Crystal record: Na2H4InO4Cl (P4/nmm)

This crystal was built from Na2H4AlO4Cl (P4/nmm) by replacing Al by In.

VASP relaxed the cell in PBEsol, with PBE PAW potentials (H, O, Na_pv, Cl, In_d), a 520 eV cutoff, Gaussian smearing of 0.02 eV. That geometry also served for G0W0@r2SCAN (VASP). A copy was also relaxed with the machine-learned potential MACE-MPA-0+D3(BJ).

Computing times, on virtual CPUs of a shared AMD EPYC server
Method | k-points | One run
PBEsol (VASP) | 3×3×4 | 2.4 min on 1 CPU
mBJ (VASP) | 3×3×4 | 4.3 min on 2 CPUs
DD-r2SCANH (VASP) | 2×2×3 | 4 min on 8 CPUs
HSE06 (VASP) | 2×2×3 | 3.4 min on 8 CPUs
G0W0@r2SCAN (VASP) | 2×2×3 | 7.6 min on 16 CPUs
G0W0+BSE (VASP) | 3×3×4 | 9.1 min on 16 CPUs
MACE-MPA-0+D3(BJ) | n/a | under 1 s on 1 CPU
One run is the wall time to compute the 24-atom cell from scratch, at fixed geometry with those k-points, plus any analysis of its bands, orbitals and charges, which differs between methods. One run of DD-r2SCANH (VASP) leaves out the run for its permittivity. The time of a method with +BSE in its name includes its semilocal bands and screening, but not the run whose gap it borrows.

The G0W0@r2SCAN gap is rough, as its basis and k-mesh aren't fully converged.

{"space_group": "P4/nmm (No. 129, origin choice 1)", "abc_angstrom": [7.849, 7.849, 5.114], "angles": [90, 90, 90], "sites": [["H", "8i", 0, 0.3051, 0.1291], ["O", "8i", 0, 0.2061, 0.2485], ["Na", "4e", 0.25, 0.25, 0.5], ["In", "2a", 0, 0, 0], ["Cl", "2c", 0.5, 0, 0.1838]]}

Property | Method and value
Band gap (eV) | PBEsol gives 3.35, G0W0@r2SCAN gives 6.25
Formation energy (eV/atom) | PBEsol gives −1.395, MACE-MPA-0+D3(BJ) gives −1.527
Volume per atom (Å³) | PBEsol gives 13.13, MACE-MPA-0+D3(BJ) gives 13.48
Mean static permittivity | PBEsol gives 9.0
Bulk modulus (GPa) | PBEsol gives 31, MACE-MPA-0+D3(BJ) gives 29
Harmonic-mean electron mass (m_e) | PBEsol gives 0.456

In PBEsol the gap is nearly direct; the valence edge is mainly O p. evGW0@r2SCAN in the program VASP has no result, as its cycles of GW didn't settle. Excitons were added by the Bethe-Salpeter equation (G0W0+BSE, in VASP), on PBEsol bands moved rigidly to the gap of G0W0@r2SCAN. In tests, such excitons' binding energies lay up to 35% above those of published calculations. The ions are held still. In a polar crystal their screening weakens the real binding, at times severalfold if it is well under 1 eV. The equation's k-mesh and limited bands can put its refractive index 5% off, or 10% near the absorption edge. Too narrow a borrowed gap puts the excitons too low by as much, and an index too high. In G0W0+BSE, the lowest direct exciton's binding energy is 1.38 eV, the lowest bright exciton's energy is 5.12 eV and the mean refractive index at 589 nm is 1.64. The binding energy counts from the smallest direct gap, and that exciton is dark or weak.

At 0 K, PBEsol finds no imaginary vibration at the zone centre, though MACE-MPA-0+D3(BJ) finds a vibration that is very soft or unstable.